Computed properties of Zn2InAsN4 (Pmn21)

This crystal was modelled from Zn2InPN4 (Pmn21) by replacing P by As.

How was it computed?
VASP relaxed the cell in PBEsol, with PBE PAW potentials (N, Zn, As, In_d), a 520 eV cutoff, Gaussian smearing of 0.02 eV. That geometry also served for the hybrid HSE06 (VASP) and r2SCAN (GPAW). A copy was also relaxed with the machine-learned potential PET-MAD-S 1.6.

Computing times, on virtual CPUs of a shared Intel Xeon server
Method | k-points | One run
PBEsol (VASP) | 4×5×5 | not given
r2SCAN (GPAW) | 4×5×5 | 68 min on 8 CPUs
mBEEF (VASP) | 4×5×5 | not given
r2SCANh (VASP) | 3×3×3 | not given
HSE06 (VASP) | 3×3×3 | not given
PET-MAD-S 1.6 | n/a | under 1 s on 1 CPU
One run is the wall time to compute the 16-atom cell from scratch, at fixed geometry with those k-points, plus any analysis of its bands, orbitals and charges, which differs between methods.

Where are the atoms?
Orthorhombic, Pmn21 (No. 31), with a = 6.560 Å, b = 5.637 Å, c = 5.339 Å
N 2a (0, 0.632, 0.098), 2a (0, 0.309, 0.659), 4b (0.223, 0.169, 0.121)
As 2a (0, 0.322, 0.999)
Zn 4b (0.251, 0.170, 0.501)
In 2a (0, 0.660, 0.502)

Zn has 4 N at 2.01 to 2.04 Å; In has 4 N at 2.15 to 2.16 Å; As has 4 N at 1.82 to 1.83 Å.

What does the calculation predict?
Band gap (eV): PBEsol gives 0.92, HSE06 gives 2.25, r2SCAN gives 1.34
Formation energy (eV/atom): PBEsol gives −0.086, PET-MAD-S 1.6 gives −0.162
Volume per atom (Å³): PBEsol gives 12.34, PET-MAD-S 1.6 gives 12.35
Bulk modulus (GPa): PBEsol gives 159, PET-MAD-S 1.6 gives 160
Harmonic-mean electron mass (m_e): r2SCAN gives 0.151
Harmonic-mean hole mass (m_e): r2SCAN gives 0.46
Shear modulus (GPa): PBEsol gives 75, PET-MAD-S 1.6 gives 78

In PBEsol the gap is direct; the valence edge is mainly N p.

What is known of its stability?
At 0 K, PBEsol finds no imaginary vibration at the zone centre.